Relaxed structures: TaSi2

The outermost plane of Si on both faces of a (001) film of TaSi2 was replaced by Al or Ge. The film has 6 atoms in its cell. They relaxed, at the in-plane lattice that an earlier step gave it.

A (001) film of TaSi2, about 8 Å thick, relaxed in PBEsol (VASP):
6
Lattice="3.2589 0 0 0 3.2589 0 0 0 19.8333" pbc="T T F"
Si 0 0 6.753
Ta 1.629 1.629 7.896
Si 0 0 9.285
Si 1.629 1.629 10.549
Ta 0 0 11.938
Si 1.629 1.629 13.08

A (001) film of TaSi2, about 8 Å thick, with Al for the outermost Si, relaxed in PBEsol (VASP):
6
Lattice="3.2589 0 0 0 3.2589 0 0 0 19.3427" pbc="T T F"
Al 0 0 6.264
Ta 1.629 1.629 7.674
Si 0 0 8.994
Si 1.629 1.629 10.348
Ta 0 0 11.669
Al 1.629 1.629 13.078

A (001) film of TaSi2, about 8 Å thick, with Ge for the outermost Si, relaxed in PBEsol (VASP):
6
Lattice="3.2589 0 0 0 3.2589 0 0 0 19.3427" pbc="T T F"
Ge 0 0 6.337
Ta 1.629 1.629 7.658
Si 0 0 9.017
Si 1.629 1.629 10.326
Ta 0 0 11.685
Ge 1.629 1.629 13.006
